Relaxed structures: TaC

One point defect at a time was put into TaC: C vacancy; Ta vacancy; Ta interstitial. The perfect cell has 32 atoms. Its lattice was held, and the atoms relaxed.

A neutral C vacancy in TaC (P63/mmc), 32-atom cell, relaxed in PBE (Quantum ESPRESSO):
{"group": "P-6m2", "cell": {"a": 7.421, "c": 8.836}, "sites": [["C", "1b", 0, 0, 0.5], ["C", "2i", "2/3", "1/3", 0.2499], ["C", "3j", 0.0112, 0.5056, 0], ["C", "3k", 0.0003, 0.5001, 0.5], ["C", "6n", 0.1641, 0.3281, 0.2494], ["Ta", "1e", "2/3", "1/3", 0], ["Ta", "1f", "2/3", "1/3", 0.5], ["Ta", "2g", 0, 0, 0.2615], ["Ta", "3j", 0.1598, 0.3196, 0], ["Ta", "3k", 0.169, 0.3379, 0.5], ["Ta", "6n", 0.0014, 0.5007, 0.2483]]}

A neutral Ta vacancy in TaC (P63/mmc), 32-atom cell, relaxed in PBE (Quantum ESPRESSO):
{"group": "P-6m2", "cell": {"a": 7.421, "c": 8.836}, "sites": [["C", "1e", "2/3", "1/3", 0], ["C", "1f", "2/3", "1/3", 0.5], ["C", "2g", 0, 0, 0.254], ["C", "3j", 0.1641, 0.3282, 0], ["C", "3k", 0.1751, 0.3503, 0.5], ["C", "6n", 0.5006, 0.0011, 0.2504], ["Ta", "1a", 0, 0, 0], ["Ta", "2i", "2/3", "1/3", 0.2508], ["Ta", "3j", 0.0031, 0.5016, 0], ["Ta", "3k", 0.0027, 0.5014, 0.5], ["Ta", "6n", 0.1641, 0.3281, 0.2527]]}

A neutral Ta interstitial in TaC (P63/mmc), 32-atom cell, relaxed in PBE (Quantum ESPRESSO):
{"group": "P-3m1", "cell": {"a": 7.421, "c": 8.836}, "sites": [["C", "2d", "1/3", "2/3", 0.3666], ["C", "2d", "1/3", "2/3", 0.8682], ["C", "6i", 0.1639, 0.3277, 0.121], ["C", "6i", 0.1674, 0.3348, 0.619], ["Ta", "1a", 0, 0, 0], ["Ta", "2d", "1/3", "2/3", 0.1199], ["Ta", "2d", "1/3", "2/3", 0.6137], ["Ta", "6i", 0.1664, 0.3327, 0.3736], ["Ta", "6i", 0.1763, 0.3527, 0.861]]}
